Relaxed structures from a DFT study of Sb on Ga's site in ZnInGaO4 (R3m); ordered model

They can include metastable forms, forms that only their symmetry keeps from distorting, and reference structures, such as a clean host or a free molecule. Many lattices were held, and may come from another functional.

A supercell with the defect (8 Ga, 9 In, 36 O, 1 Sb and 9 Zn atoms, charge +2), relaxed in r2SCAN:
63
Lattice="-4.9757 -8.6182 0 -9.9514 0 0 3.3171 -3.8303 -8.603" pbc="T T T"
Zn -6.63 -9.572 -8.602
O -8.291 -10.531 -8.047
O -4.971 -10.533 -8.011
O -1.665 -10.525 -8.026
O -6.632 -7.655 -8.011
O -3.317 -7.66 -8.048
O -0.008 -7.656 -8.026
O -4.972 -4.796 -8.025
O -1.659 -4.795 -8.026
O 1.656 -4.789 -8.04
Ga -11.56 -10.567 -6.068
Ga -5.028 -10.571 -6.056
Ga -8.292 -10.534 -6.073
O -9.943 -9.582 -6.086
O -6.645 -9.583 -6.083
O -3.319 -9.587 -6.091
Ga -9.899 -7.687 -6.066
Ga -6.692 -7.689 -6.056
Sb -3.316 -7.661 -6.087
O -8.297 -6.701 -6.074
O -4.985 -6.701 -6.09
O -1.65 -6.699 -6.097
Ga -8.297 -4.792 -6.075
Ga -4.979 -4.729 -6.068
Ga -1.654 -4.731 -6.066
O -6.64 -3.835 -6.083
O -3.317 -3.821 -6.086
O 0.001 -3.837 -6.074
O -6.609 -7.655 -4.122
O -3.314 -7.659 -4.138
O -9.983 -7.65 -4.128
O -8.294 -4.79 -4.128
O -4.97 -4.816 -4.133
O -1.664 -4.822 -4.128
O -6.655 -1.897 -4.133
O -3.316 -1.915 -4.121
O 0.018 -1.898 -4.122
In -9.949 -9.571 -3.063
In -8.298 -6.702 -3.064
In -9.952 -3.836 -3.064
In -6.636 -3.832 -3.083
In -3.311 -3.832 -3.063
In -13.267 -9.61 -2.98
In -6.636 -9.577 -3.039
In -11.574 -6.683 -2.955
In -5.004 -6.685 -2.98
O -11.619 -8.617 -1.984
O -8.295 -8.607 -1.991
O -4.957 -8.608 -1.979
O -3.32 -5.755 -1.984
O -9.922 -5.729 -1.965
O -6.652 -5.726 -1.986
O -8.284 -2.899 -1.986
O -4.985 -2.879 -2.014
O -1.649 -2.881 -1.991
Zn -6.645 -5.837 -0.063
Zn -8.378 -2.834 -0.063
Zn -4.892 -2.823 -0.088
Zn -11.605 -8.611 -0.007
Zn -8.289 -8.617 -0.022
Zn -13.261 -5.743 -0.007
Zn -1.657 -2.869 -0.022
Zn -0.005 -0.002 -0.001

A supercell with the defect (24 Ga, 25 In, 100 O, 1 Sb and 25 Zn atoms, charge +2), relaxed in r2SCAN:
175
Lattice="-8.2929 -4.7879 8.603 0 9.5758 8.603 -8.2929 4.7879 -8.603" pbc="T T T"
Ga -9.947 3.833 -6.08
Ga -6.639 3.833 -6.08
O -8.293 4.788 -6.077
Ga -8.293 6.698 -6.08
O -9.953 3.829 -4.121
O -6.633 3.829 -4.121
O -8.293 6.705 -4.121
In -9.958 1.915 -3.063
In -6.628 1.915 -3.063
In -11.613 4.782 -3.063
In -8.293 4.788 -3.082
In -4.973 4.782 -3.063
In -9.948 7.666 -3.063
In -6.638 7.666 -3.063
In -13.273 1.913 -3.042
In -3.313 1.913 -3.042
In -8.293 10.538 -3.042
O -11.604 2.876 -1.979
O -8.293 2.878 -1.996
O -4.982 2.876 -1.979
O -9.947 5.743 -1.996
O -6.639 5.743 -1.996
O -8.293 8.611 -1.979
Zn -8.293 2.765 -0.077
Zn -10.045 5.8 -0.077
Zn -6.541 5.8 -0.077
Zn -11.624 2.865 -0.018
Zn -4.962 2.865 -0.018
Zn -8.293 8.634 -0.018
O -13.269 1.915 0.561
O -9.948 1.92 0.587
O -6.638 1.92 0.586
O -3.316 1.915 0.561
O -11.604 4.788 0.587
O -8.293 4.788 0.555
O -4.982 4.788 0.587
O -9.948 7.655 0.586
O -6.637 7.655 0.587
O -8.293 10.534 0.561
Ga -11.624 -0.968 2.529
Ga -8.293 -0.97 2.531
Ga -4.962 -0.968 2.529
O -13.274 -0.005 2.521
O -9.959 -0.02 2.519
O -6.627 -0.02 2.519
O -3.312 -0.005 2.521
Ga -13.295 1.9 2.528
Ga -10.016 1.861 2.543
Ga -6.57 1.861 2.543
Ga -3.291 1.9 2.528
O -14.934 2.871 2.521
O -11.63 2.861 2.526
O -8.293 2.859 2.515
O -4.956 2.861 2.526
O -1.652 2.871 2.521
Ga -14.943 4.782 2.529
Ga -11.689 4.759 2.543
Sb -8.293 4.788 2.517
Ga -4.897 4.759 2.543
Ga -1.643 4.782 2.529
O -13.29 5.749 2.519
O -3.296 5.749 2.519
O -9.963 5.752 2.514
O -6.623 5.752 2.515
Ga -13.279 7.667 2.531
Ga -9.966 7.743 2.543
Ga -6.62 7.743 2.543
Ga -3.307 7.667 2.531
O -11.624 8.635 2.519
O -8.293 8.642 2.526
O -4.962 8.635 2.519
Ga -11.612 10.551 2.529
Ga -8.293 10.564 2.528
Ga -4.973 10.55 2.529
O -9.953 11.498 2.521
O -6.633 11.498 2.521
O -11.611 -0.962 4.482
O -8.293 -0.958 4.48
O -4.975 -0.962 4.482
O -13.268 1.915 4.484
O -9.931 1.928 4.48
O -6.655 1.928 4.48
O -3.317 1.915 4.484
O -14.931 4.789 4.482
O -11.589 4.799 4.48
O -8.293 4.788 4.467
O -4.997 4.799 4.48
O -1.655 4.789 4.482
O -9.951 7.637 4.48
O -6.635 7.637 4.48
O -13.268 7.661 4.48
O -3.317 7.661 4.48
O -11.613 10.536 4.482
O -8.293 10.533 4.484
O -4.972 10.536 4.482
In -8.293 -2.879 5.553
In -9.954 -0.017 5.558
In -6.632 -0.017 5.558
In -8.293 2.826 5.643
In -11.616 2.869 5.557
In -4.97 2.87 5.557
In -13.285 5.752 5.558
In -9.992 5.769 5.643
In -6.594 5.769 5.643
In -3.301 5.752 5.558
In -14.932 8.621 5.553
In -11.624 8.629 5.558
In -8.293 8.625 5.557
In -4.962 8.629 5.558
In -1.653 8.621 5.553
O -9.951 -1.921 6.619
O -6.635 -1.921 6.619
O -8.293 0.925 6.635
O -11.607 0.959 6.617
O -4.978 0.959 6.616
O -13.266 3.832 6.616
O -9.94 3.837 6.618
O -6.646 3.837 6.618
O -3.32 3.832 6.616
O -14.932 6.707 6.619
O -11.638 6.719 6.635
O -8.293 6.69 6.618
O -4.948 6.719 6.635
O -1.654 6.707 6.619
O -13.274 9.578 6.619
O -9.951 9.573 6.617
O -6.634 9.573 6.616
O -3.312 9.578 6.619
Zn -9.946 -1.924 8.588
Zn -6.64 -1.924 8.588
Zn -8.293 0.941 8.614
Zn -11.592 0.956 8.588
Zn -4.994 0.957 8.588
Zn -13.261 3.847 8.588
Zn -9.954 3.829 8.615
Zn -6.631 3.829 8.614
Zn -3.325 3.847 8.588
Zn -14.932 6.712 8.588
Zn -11.625 6.712 8.614
Zn -8.293 6.707 8.615
Zn -4.961 6.712 8.614
Zn -1.654 6.712 8.588
Zn -13.279 9.576 8.588
Zn -9.961 9.561 8.588
Zn -6.624 9.561 8.588
Zn -3.307 9.576 8.588
O -8.293 2.865 9.146
O -9.958 5.749 9.146
O -6.628 5.749 9.146
O -8.293 -2.878 9.16
O -9.957 -0.012 9.162
O -6.629 -0.012 9.162
O -11.62 2.867 9.159
O -4.965 2.867 9.159
O -13.281 5.747 9.162
O -3.304 5.747 9.162
O -14.931 8.621 9.16
O -11.618 8.629 9.162
O -8.293 8.63 9.159
O -4.968 8.629 9.162
O -1.654 8.621 9.16
O -8.293 0.959 11.104
Ga -8.293 2.873 11.129
O -9.948 3.832 11.097
O -6.637 3.832 11.097
Ga -9.951 5.746 11.129
Ga -6.634 5.746 11.129
O -11.609 6.703 11.104
O -8.293 6.7 11.097
O -4.977 6.703 11.104
O -8.293 2.872 13.077
O -9.952 5.746 13.077
O -6.634 5.746 13.077
O -8.293 4.788 15.218
Zn -8.293 4.788 17.187

A supercell with the defect (8 Ga, 9 In, 36 O, 1 Sb and 9 Zn atoms, charge +2), relaxed in HSE06:
63
Lattice="-4.9688 -8.6062 0 -9.9376 0 0 3.3125 -3.825 -8.6122" pbc="T T T"
O -8.28 -10.516 -8.047
O -4.963 -10.516 -8.009
O -1.663 -10.51 -8.023
O -6.621 -7.644 -8.009
O -3.311 -7.648 -8.036
O -0.008 -7.645 -8.024
O -4.965 -4.79 -8.023
O -1.657 -4.789 -8.024
O 1.654 -4.781 -8.038
Ga -11.542 -10.553 -6.069
Ga -5.025 -10.557 -6.058
Ga -8.281 -10.519 -6.075
O -9.928 -9.569 -6.084
O -6.638 -9.571 -6.08
O -3.314 -9.564 -6.088
Ga -9.884 -7.678 -6.068
Ga -6.685 -7.68 -6.058
Sb -3.311 -7.65 -6.086
O -8.286 -6.693 -6.073
O -4.97 -6.696 -6.088
O -1.656 -6.694 -6.093
Ga -8.286 -4.784 -6.077
Ga -4.972 -4.719 -6.069
Ga -1.653 -4.721 -6.068
O -6.63 -3.829 -6.082
O -3.313 -3.815 -6.084
O -0.001 -3.83 -6.073
O -9.967 -7.639 -4.131
O -6.601 -7.643 -4.125
O -3.31 -7.649 -4.147
O -8.283 -4.782 -4.129
O -4.964 -4.808 -4.135
O -1.662 -4.813 -4.131
O -6.646 -1.896 -4.135
O -3.312 -1.912 -4.121
O 0.018 -1.896 -4.125
In -9.935 -9.558 -3.07
In -8.286 -6.692 -3.07
In -9.938 -3.83 -3.07
In -6.627 -3.826 -3.088
In -3.307 -3.826 -3.071
In -13.249 -9.597 -2.989
In -6.627 -9.564 -3.047
In -11.557 -6.673 -2.967
In -4.997 -6.676 -2.99
O -11.604 -8.604 -2
O -8.283 -8.594 -2.003
O -4.949 -8.595 -1.994
O -9.91 -5.722 -1.979
O -6.641 -5.719 -1.996
O -3.315 -5.748 -2
O -8.273 -2.892 -1.996
O -4.978 -2.874 -2.024
O -1.647 -2.876 -2.003
Zn -6.634 -5.824 -0.063
Zn -8.361 -2.831 -0.063
Zn -4.887 -2.82 -0.089
Zn -11.59 -8.599 -0.012
Zn -8.278 -8.604 -0.025
Zn -9.934 -5.734 -0.004
Zn -3.306 -5.736 -0.012
Zn -1.654 -2.865 -0.025
Zn -0.005 -0.002 -0.005

A supercell with the defect (8 Ga, 9 In, 36 O, 1 Sb and 9 Zn atoms, charge +2), relaxed in PBEsol:
63
Lattice="-4.9748 -8.6167 0 -9.9497 0 0 3.3166 -3.8296 -8.5971" pbc="T T T"
O -3.315 -7.657 -8.057
O -8.29 -10.529 -8.044
O -4.972 -10.531 -8.008
O -1.662 -10.524 -8.022
O -6.632 -7.655 -8.008
O -0.005 -7.656 -8.023
O -4.971 -4.792 -8.021
O -1.659 -4.791 -8.023
O 1.655 -4.787 -8.035
Ga -11.555 -10.567 -6.061
Ga -5.031 -10.57 -6.05
Ga -8.291 -10.532 -6.068
O -9.94 -9.581 -6.082
O -6.646 -9.583 -6.079
O -3.318 -9.596 -6.088
Ga -9.894 -7.688 -6.06
Ga -6.693 -7.69 -6.05
Sb -3.315 -7.659 -6.084
O -8.295 -6.701 -6.069
O -4.994 -6.694 -6.088
O -1.639 -6.692 -6.094
Ga -8.296 -4.791 -6.069
Ga -4.978 -4.724 -6.061
Ga -1.655 -4.726 -6.06
O -6.639 -3.834 -6.079
O -3.317 -3.819 -6.082
O 0 -3.835 -6.069
O -6.609 -7.654 -4.115
O -3.314 -7.658 -4.124
O -9.98 -7.649 -4.122
O -8.293 -4.789 -4.122
O -4.969 -4.814 -4.126
O -1.664 -4.819 -4.122
O -6.653 -1.897 -4.126
O -3.316 -1.914 -4.114
O 0.017 -1.897 -4.115
In -9.947 -9.569 -3.058
In -8.296 -6.701 -3.059
In -9.951 -3.835 -3.059
In -6.635 -3.831 -3.077
In -3.311 -3.83 -3.058
In -13.265 -9.608 -2.975
In -6.635 -9.576 -3.034
In -11.571 -6.681 -2.953
In -5.004 -6.684 -2.976
O -11.617 -8.616 -1.982
O -8.294 -8.606 -1.987
O -4.957 -8.607 -1.975
O -3.32 -5.753 -1.982
O -9.92 -5.727 -1.963
O -6.652 -5.724 -1.982
O -8.283 -2.899 -1.982
O -4.984 -2.878 -2.01
O -1.65 -2.88 -1.987
Zn -6.642 -5.836 -0.059
Zn -8.377 -2.831 -0.059
Zn -4.887 -2.819 -0.085
Zn -11.604 -8.608 -0.007
Zn -8.288 -8.615 -0.021
Zn -13.258 -5.743 -0.007
Zn -9.946 -5.741 0.001
Zn -1.656 -2.868 -0.021
Zn -0.006 -0.002 0
